Relaxed structures: W2C

The outermost plane of W on both faces of a (11-20) film of W2C was replaced by V, Nb or Mo. The film has 36 atoms in its cell. They relaxed, at the in-plane lattice that an earlier step gave it.

A (11-20) film of W2C, about 10 Å thick, relaxed in PBEsol:
36
Lattice="4.7359 0 0 0 9.0093 0 0 0 22.5525" pbc="T T F"
W 1.065 0 6.835
W 1.151 3.08 6.795
W 1.151 5.929 6.795
C 2.394 1.48 7.247
C 4.472 4.505 7.219
C 2.394 7.529 7.247
W 3.521 0 8.242
W 3.555 2.928 8.207
W 3.555 6.082 8.207
W 1.147 1.509 9.149
W 1.178 4.505 9.064
W 1.147 7.5 9.149
C 4.717 0 9.99
C 2.364 3.015 9.969
C 2.364 5.995 9.969
W 3.57 1.52 10.82
W 3.532 4.505 10.832
W 3.57 7.489 10.82
W 1.204 0 11.721
W 1.166 2.985 11.732
W 1.166 6.025 11.732
C 2.372 1.49 12.584
C 0.019 4.505 12.562
C 2.372 7.519 12.584
W 3.589 2.995 13.404
W 3.589 6.014 13.404
W 3.558 0 13.488
W 1.181 1.577 14.345
W 1.215 4.505 14.311
W 1.181 7.432 14.345
C 0.264 0 15.333
C 2.342 3.024 15.305
C 2.342 5.985 15.305
W 3.671 4.505 15.717
W 3.585 1.425 15.758
W 3.585 7.585 15.758

A (11-20) film of W2C, about 10 Å thick, relaxed in r2SCAN:
36
Lattice="4.7359 0 0 0 9.0093 0 0 0 22.5525" pbc="T T F"
W 1.051 0 6.812
W 1.15 3.087 6.754
W 1.15 5.922 6.754
C 2.382 1.481 7.227
C 4.461 4.505 7.183
C 2.382 7.529 7.227
W 3.521 0 8.225
W 3.559 2.922 8.179
W 3.559 6.087 8.179
W 1.187 4.505 9.023
W 1.144 1.508 9.141
W 1.144 7.501 9.141
C 4.712 0 9.987
C 2.365 3.017 9.956
C 2.365 5.993 9.956
W 3.571 1.525 10.82
W 3.528 4.505 10.829
W 3.571 7.484 10.82
W 1.208 0 11.724
W 1.165 2.98 11.733
W 1.165 6.03 11.733
C 2.371 1.488 12.597
C 0.024 4.505 12.566
C 2.371 7.521 12.597
W 3.592 2.997 13.411
W 3.592 6.013 13.411
W 3.549 0 13.529
W 1.215 4.505 14.327
W 1.177 1.583 14.374
W 1.177 7.427 14.374
C 2.354 3.024 15.326
C 2.354 5.985 15.326
C 0.275 0 15.369
W 3.685 4.505 15.741
W 3.586 1.418 15.798
W 3.586 7.592 15.798

A (11-20) film of W2C, about 10 Å thick, with V for the outermost W, spin-polarized, relaxed in PBEsol:
36
Lattice="4.7359 0 0 0 9.0093 0 0 0 21.9628" pbc="T T F"
V 1.17 0 6.585
V 1.17 3.038 6.597
V 1.17 5.972 6.597
C 2.393 1.51 6.972
C 4.616 4.505 6.975
C 2.393 7.499 6.972
W 3.528 0 7.936
W 3.58 2.943 7.953
W 3.58 6.067 7.953
W 1.146 1.517 8.828
W 1.175 4.505 8.808
W 1.146 7.493 8.828
C 4.726 0 9.675
C 2.379 3.011 9.675
C 2.379 5.998 9.675
W 3.554 1.497 10.532
W 3.558 4.505 10.542
W 3.554 7.512 10.532
W 1.178 0 11.421
W 1.182 3.008 11.431
W 1.182 6.002 11.431
C 2.356 1.494 12.288
C 0.01 4.505 12.288
C 2.356 7.516 12.288
W 3.59 2.988 13.135
W 3.59 6.021 13.135
W 3.561 0 13.155
W 1.156 1.562 14.01
W 1.208 4.505 14.027
W 1.156 7.447 14.01
C 0.12 0 14.988
C 2.343 2.995 14.99
C 2.343 6.015 14.99
V 3.566 1.467 15.366
V 3.566 4.505 15.378
V 3.566 7.542 15.366

A (11-20) film of W2C, about 10 Å thick, with V for the outermost W, spin-polarized, relaxed in r2SCAN (doubtful):
36
Lattice="4.7359 0 0 0 9.0093 0 0 0 21.9628" pbc="T T F"
V 1.171 0 6.512
V 1.192 3.044 6.483
V 1.192 5.965 6.483
C 4.632 4.505 6.947
C 2.407 1.52 6.957
C 2.407 7.49 6.957
W 3.522 0 7.94
W 3.599 2.944 7.943
W 3.599 6.065 7.943
W 1.146 1.525 8.815
W 1.177 4.505 8.8
W 1.146 7.484 8.815
C 0.002 0 9.667
C 2.385 3.013 9.66
C 2.385 5.997 9.66
W 3.549 1.487 10.542
W 3.571 4.505 10.529
W 3.549 7.523 10.542
W 1.165 0 11.434
W 1.187 3.018 11.421
W 1.187 5.991 11.421
C 2.351 1.492 12.302
C 4.734 4.505 12.296
C 2.351 7.517 12.302
W 3.59 2.98 13.148
W 3.59 6.03 13.148
W 3.559 0 13.162
W 1.137 1.56 14.02
W 1.214 4.505 14.023
W 1.137 7.449 14.02
C 0.104 0 15.016
C 2.329 2.985 15.005
C 2.329 6.024 15.005
V 3.544 1.46 15.48
V 3.565 4.505 15.451
V 3.544 7.549 15.48

A (11-20) film of W2C, about 10 Å thick, with Nb for the outermost W, relaxed in PBEsol:
36
Lattice="4.7359 0 0 0 9.0093 0 0 0 21.9628" pbc="T T F"
Nb 1.195 3.071 6.341
Nb 1.195 5.939 6.341
Nb 1.045 0 6.433
C 2.426 1.486 6.981
C 4.51 4.505 6.951
C 2.426 7.524 6.981
W 3.603 2.904 7.948
W 3.603 6.105 7.948
W 3.495 0 7.998
W 1.176 4.505 8.746
W 1.143 1.519 8.833
W 1.143 7.49 8.833
C 0.002 0 9.709
C 2.379 3.011 9.654
C 2.379 5.998 9.654
W 3.548 4.505 10.525
W 3.556 1.503 10.555
W 3.556 7.507 10.555
W 1.188 0 11.438
W 1.18 3.002 11.407
W 1.18 6.007 11.407
C 2.357 1.493 12.309
C 4.734 4.505 12.254
C 2.357 7.516 12.309
W 3.593 2.986 13.13
W 3.593 6.024 13.13
W 3.56 0 13.216
W 1.132 1.6 14.015
W 1.241 4.505 13.965
W 1.132 7.409 14.015
C 0.226 0 15.012
C 2.31 3.019 14.981
C 2.31 5.99 14.981
Nb 3.691 4.505 15.529
Nb 3.54 1.434 15.622
Nb 3.54 7.575 15.622

A (11-20) film of W2C, about 10 Å thick, with Nb for the outermost W, relaxed in r2SCAN:
36
Lattice="4.7359 0 0 0 9.0093 0 0 0 21.9628" pbc="T T F"
Nb 1.191 3.071 6.293
Nb 1.191 5.939 6.293
Nb 1.027 0 6.402
C 4.493 4.505 6.911
C 2.422 1.487 6.956
C 2.422 7.523 6.956
W 3.611 2.894 7.923
W 3.611 6.115 7.923
W 3.495 0 7.98
W 1.179 4.505 8.704
W 1.138 1.52 8.824
W 1.138 7.489 8.824
C 2.384 3.014 9.637
C 2.384 5.995 9.637
C 4.729 0 9.705
W 3.541 4.505 10.531
W 3.558 1.509 10.56
W 3.558 7.5 10.56
W 1.195 0 11.432
W 1.178 2.996 11.403
W 1.178 6.014 11.403
C 2.352 1.49 12.325
C 0.007 4.505 12.257
C 2.352 7.519 12.325
W 3.598 2.985 13.138
W 3.598 6.025 13.138
W 3.557 0 13.259
W 1.125 1.61 14.04
W 1.241 4.505 13.983
W 1.125 7.399 14.04
C 2.314 3.018 15.007
C 2.314 5.991 15.007
C 0.243 0 15.052
Nb 3.709 4.505 15.561
Nb 3.545 1.434 15.669
Nb 3.545 7.575 15.669

A (11-20) film of W2C, about 10 Å thick, with Mo for the outermost W, relaxed in PBEsol:
36
Lattice="4.7359 0 0 0 9.0093 0 0 0 21.9628" pbc="T T F"
Mo 1.088 0 6.535
Mo 1.162 3.066 6.507
Mo 1.162 5.944 6.507
C 4.498 4.505 6.943
C 2.415 1.483 6.962
C 2.415 7.526 6.962
W 3.565 2.936 7.929
W 3.565 6.073 7.929
W 3.522 0 7.954
W 1.148 1.514 8.837
W 1.185 4.505 8.765
W 1.148 7.496 8.837
C 4.727 0 9.688
C 2.363 3.013 9.675
C 2.363 5.996 9.675
W 3.57 1.516 10.525
W 3.532 4.505 10.54
W 3.57 7.494 10.525
W 1.204 0 11.423
W 1.166 2.989 11.438
W 1.166 6.02 11.438
C 2.373 1.492 12.287
C 0.009 4.505 12.275
C 2.373 7.518 12.287
W 3.588 2.991 13.126
W 3.588 6.018 13.126
W 3.551 0 13.198
W 1.171 1.569 14.034
W 1.214 4.505 14.009
W 1.171 7.44 14.034
C 0.238 0 15.02
C 2.321 3.021 15.001
C 2.321 5.988 15.001
Mo 3.648 4.505 15.428
Mo 3.574 1.439 15.456
Mo 3.574 7.57 15.456

A (11-20) film of W2C, about 10 Å thick, with Mo for the outermost W, relaxed in r2SCAN:
36
Lattice="4.7359 0 0 0 9.0093 0 0 0 21.9628" pbc="T T F"
Mo 1.073 0 6.509
Mo 1.162 3.078 6.466
Mo 1.162 5.931 6.466
C 2.407 1.485 6.94
C 4.475 4.505 6.9
C 2.407 7.525 6.94
W 3.522 0 7.938
W 3.57 2.929 7.904
W 3.57 6.08 7.904
W 1.194 4.505 8.719
W 1.146 1.512 8.828
W 1.146 7.497 8.828
C 4.722 0 9.684
C 2.363 3.015 9.662
C 2.363 5.994 9.662
W 3.57 1.519 10.525
W 3.526 4.505 10.54
W 3.57 7.49 10.525
W 1.21 0 11.423
W 1.166 2.985 11.438
W 1.166 6.024 11.438
C 2.373 1.489 12.301
C 0.014 4.505 12.279
C 2.373 7.52 12.301
W 3.59 2.993 13.135
W 3.59 6.017 13.135
W 3.542 0 13.244
W 1.214 4.505 14.025
W 1.166 1.575 14.059
W 1.166 7.434 14.059
C 2.328 3.02 15.023
C 2.328 5.989 15.023
C 0.26 0 15.063
Mo 3.573 1.426 15.497
Mo 3.663 4.505 15.454
Mo 3.573 7.583 15.497
